Relaxed structures: Ga2AlAsSb2

A uniaxial stress strained Ga2AlAsSb2 along [110]. Positive strain is tensile. Indices refer to the conventional cell of the ordered crystal (I-4m2). The atoms and the rest of the lattice relaxed, so that the only stress is the imposed one.

Ga2AlAsSb2 (I-4m2), relaxed in r2SCAN (our DFT code):
{"group": "I-4m2", "cell": {"a": 5.316, "c": 9.277}, "sites": [["Al", "2d", 0, 0.5, 0.75], ["As", "2a", 0, 0, 0], ["Ga", "4f", 0, 0.5, 0.0584], ["Sb", "4e", 0, 0, 0.3294]]}

Ga2AlAsSb2 (I-4m2), relaxed in HSE06 (our DFT code):
{"group": "I-4m2", "cell": {"a": 5.321, "c": 9.169}, "sites": [["Al", "2d", 0, 0.5, 0.75], ["As", "2a", 0, 0, 0], ["Ga", "4f", 0, 0.5, 0.0658], ["Sb", "4e", 0, 0, 0.3274]]}

Ga2AlAsSb2 (I-4m2), relaxed in LDA (CP2K):
{"group": "I-4m2", "cell": {"a": 5.285, "c": 9.013}, "sites": [["Al", "2d", 0, 0.5, 0.75], ["As", "2a", 0, 0, 0], ["Ga", "4f", 0, 0.5, 0.0644], ["Sb", "4e", 0, 0, 0.3273]]}

Ga2AlAsSb2 (I-4m2), -1% uniaxial strain along [110], relaxed in PBEsol (our DFT code):
{"group": "F222", "cell": {"a": 7.464, "b": 7.543, "c": 9.043}, "sites": [["Al", "4d", 0.25, 0.25, 0.75], ["As", "4a", 0, 0, 0], ["Ga", "8h", 0.25, 0.25, 0.066], ["Sb", "8g", 0, 0, 0.3276]]}

Ga2AlAsSb2 (I-4m2), -1% uniaxial strain along [110], relaxed in HSE06 (our DFT code):
{"group": "F222", "cell": {"a": 7.452, "b": 7.53, "c": 9.21}, "sites": [["Al", "4d", 0.25, 0.25, 0.75], ["As", "4a", 0, 0, 0], ["Ga", "8h", 0.25, 0.25, 0.0654], ["Sb", "8g", 0, 0, 0.3279]]}

Ga2AlAsSb2 (I-4m2), -2% uniaxial strain along [110], relaxed in PBEsol (our DFT code):
{"group": "F222", "cell": {"a": 7.389, "b": 7.54, "c": 9.095}, "sites": [["Al", "4d", 0.25, 0.25, 0.75], ["As", "4a", 0, 0, 0], ["Ga", "8h", 0.25, 0.25, 0.0648], ["Sb", "8g", 0, 0, 0.3277]]}

Ga2AlAsSb2 (I-4m2), -2% uniaxial strain along [110], relaxed in r2SCAN (our DFT code):
{"group": "F222", "cell": {"a": 7.362, "b": 7.484, "c": 9.445}, "sites": [["Al", "4d", 0.25, 0.25, 0.75], ["As", "4a", 0, 0, 0], ["Ga", "8h", 0.25, 0.25, 0.0554], ["Sb", "8g", 0, 0, 0.3317]]}

Ga2AlAsSb2 (I-4m2), -2% uniaxial strain along [110], relaxed in HSE06 (our DFT code):
{"group": "F222", "cell": {"a": 7.377, "b": 7.538, "c": 9.254}, "sites": [["Al", "4d", 0.25, 0.25, 0.75], ["As", "4a", 0, 0, 0], ["Ga", "8h", 0.25, 0.25, 0.0651], ["Sb", "8g", 0, 0, 0.3282]]}

Ga2AlAsSb2 (I-4m2), -2% uniaxial strain along [110], relaxed in LDA (CP2K):
{"group": "F222", "cell": {"a": 7.325, "b": 7.461, "c": 9.129}, "sites": [["Al", "4d", 0.25, 0.25, 0.75], ["As", "4a", 0, 0, 0], ["Ga", "8h", 0.25, 0.25, 0.0618], ["Sb", "8g", 0, 0, 0.3273]]}

Ga2AlAsSb2 (I-4m2), -3% uniaxial strain along [110], relaxed in PBEsol (our DFT code):
{"group": "F222", "cell": {"a": 7.313, "b": 7.527, "c": 9.167}, "sites": [["Al", "4d", 0.25, 0.25, 0.75], ["As", "4a", 0, 0, 0], ["Ga", "8h", 0.25, 0.25, 0.0631], ["Sb", "8g", 0, 0, 0.3277]]}

Ga2AlAsSb2 (I-4m2), -3% uniaxial strain along [110], relaxed in mBEEF (VASP):
{"group": "F222", "cell": {"a": 7.299, "b": 7.446, "c": 9.32}, "sites": [["Al", "4d", 0.25, 0.25, 0.75], ["As", "4a", 0, 0, 0], ["Ga", "8h", 0.25, 0.25, 0.0516], ["Sb", "8g", 0, 0, 0.3307]]}

Ga2AlAsSb2 (I-4m2), -3% uniaxial strain along [110], relaxed in r2SCAN (our DFT code):
{"group": "F222", "cell": {"a": 7.287, "b": 7.466, "c": 9.56}, "sites": [["Al", "4d", 0.25, 0.25, 0.75], ["As", "4a", 0, 0, 0], ["Ga", "8h", 0.25, 0.25, 0.054], ["Sb", "8g", 0, 0, 0.3343]]}

Ga2AlAsSb2 (I-4m2), -3% uniaxial strain along [110], relaxed in HSE06 (our DFT code):
{"group": "F222", "cell": {"a": 7.302, "b": 7.542, "c": 9.303}, "sites": [["Al", "4d", 0.25, 0.25, 0.75], ["As", "4a", 0, 0, 0], ["Ga", "8h", 0.25, 0.25, 0.0641], ["Sb", "8g", 0, 0, 0.3287]]}

Ga2AlAsSb2 (I-4m2), -3% uniaxial strain along [110], relaxed in LDA (CP2K):
{"group": "F222", "cell": {"a": 7.25, "b": 7.452, "c": 9.193}, "sites": [["Al", "4d", 0.25, 0.25, 0.75], ["As", "4a", 0, 0, 0], ["Ga", "8h", 0.25, 0.25, 0.0606], ["Sb", "8g", 0, 0, 0.3277]]}

Ga2AlAsSb2 (I-4m2), -3% uniaxial strain along [110], other dimensions held, relaxed in PBEsol (our DFT code):
{"group": "F222", "cell": {"a": 7.313, "b": 7.54, "c": 9.003}, "sites": [["Al", "4d", 0.25, 0.25, 0.75], ["As", "4a", 0, 0, 0], ["Ga", "8h", 0.25, 0.25, 0.0654], ["Sb", "8g", 0, 0, 0.3275]]}

Ga2AlAsSb2 (I-4m2), -3% uniaxial strain along [110], other dimensions held, relaxed in mBEEF (VASP):
{"group": "F222", "cell": {"a": 7.299, "b": 7.525, "c": 8.923}, "sites": [["Al", "4d", 0.25, 0.25, 0.75], ["As", "4a", 0, 0, 0], ["Ga", "8h", 0.25, 0.25, 0.0688], ["Sb", "8g", 0, 0, 0.3276]]}

Ga2AlAsSb2 (I-4m2), -3% uniaxial strain along [110], other dimensions held, relaxed in r2SCAN (our DFT code):
{"group": "F222", "cell": {"a": 7.287, "b": 7.513, "c": 9.287}, "sites": [["Al", "4d", 0.25, 0.25, 0.75], ["As", "4a", 0, 0, 0], ["Ga", "8h", 0.25, 0.25, 0.057], ["Sb", "8g", 0, 0, 0.33]]}

Ga2AlAsSb2 (I-4m2), -3% uniaxial strain along [110], other dimensions held, relaxed in HSE06 (our DFT code):
{"group": "F222", "cell": {"a": 7.302, "b": 7.527, "c": 9.164}, "sites": [["Al", "4d", 0.25, 0.25, 0.75], ["As", "4a", 0, 0, 0], ["Ga", "8h", 0.25, 0.25, 0.065], ["Sb", "8g", 0, 0, 0.3281]]}

Ga2AlAsSb2 (I-4m2), -3% uniaxial strain along [110], other dimensions held, relaxed in LDA (CP2K):
{"group": "F222", "cell": {"a": 7.25, "b": 7.474, "c": 9.014}, "sites": [["Al", "4d", 0.25, 0.25, 0.75], ["As", "4a", 0, 0, 0], ["Ga", "8h", 0.25, 0.25, 0.063], ["Sb", "8g", 0, 0, 0.3273]]}
